Computed properties of Ba2SrCaSe3S (P1)

Ba2SrCaSe3S was modelled from Ba2SrCaSe4 (P2/m) by replacing 25% of the Se by S in an ordered pattern, then rearranging the S and Se atoms into a pattern of space group P1.

How was it computed?
Structure relaxed by HSE06 in our DFT code. Relaxed separately: r2SCAN (our DFT code).

Computing times, on virtual CPUs of a shared AMD EPYC server
Method | k-points | One run
HSE06 (our DFT code) | 4×4×4 | 3.7 min on 8 CPUs
HSE06 (VASP) | 2×2×2 | not given
r2SCAN (our DFT code) | 4×4×4 | 3.7 min on 2 CPUs
r2SCAN+rVV10+SOC (our DFT code) | 4×4×4 | 5.9 min on 8 CPUs
TPSSh (VASP) | 2×2×2 | not given
One run is the wall time to compute the 16-atom cell from scratch, at fixed geometry with those k-points, plus any analysis of its bands, orbitals and charges, which differs between methods. Semilocal runs correct the energies, forces and stresses of HSE06 (VASP) and TPSSh (VASP) for a coarse k-mesh, and a single run's time leaves them out.

The formation energy's elemental references include the S8 molecule.

Where are the atoms?
The crystal is triclinic (P1). Its primitive cell in POSCAR format:
Ba2SrCaSe3S
1.0
-0.001 8.9273 0.0008
7.7308 -4.4645 -0.0004
-5.1552 -0.0001 -7.3083
Ca S Se Sr Ba
2 2 6 2 4
Direct
0.9971 0.9866 0.497
0.4926 0.9929 0.4994
0.7556 0.5108 0.2648
0.242 0.9845 0.7264
0.2556 0.5113 0.2652
0.2386 0.4774 0.7307
0.7379 0.4757 0.729
0.7425 0.9847 0.7254
0.2511 0.0025 0.2689
0.751 0.0017 0.2667
0.9971 0.5008 0.4971
0.5006 0.4944 0.4946
0.9988 0.9933 0.9943
0.4967 0.9976 0.9968
0.4967 0.4881 0.9968
0.9941 0.4939 0.0003

What is known of its stability?
At 0 K, the machine-learned potential SevenNet-l3i5 finds no imaginary vibration at the zone centre. In HSE06 another ordering, of space group Pm, lies 2 meV/atom lower.

What does the calculation predict?
Property | Method and value
Band gap (eV) | HSE06 gives 2.84, r2SCAN gives 2.37
Formation energy (eV/atom) | HSE06 gives −2.243, r2SCAN gives −2.355
Volume per atom (Å³) | HSE06 gives 31.52, r2SCAN gives 31.62
Harmonic-mean electron mass (m_e) | r2SCAN gives 0.420

In HSE06 the gap is direct in this ordered cell; the valence edge is mainly Se p; the conduction edge is mainly Ba d, Sr d and Ca d.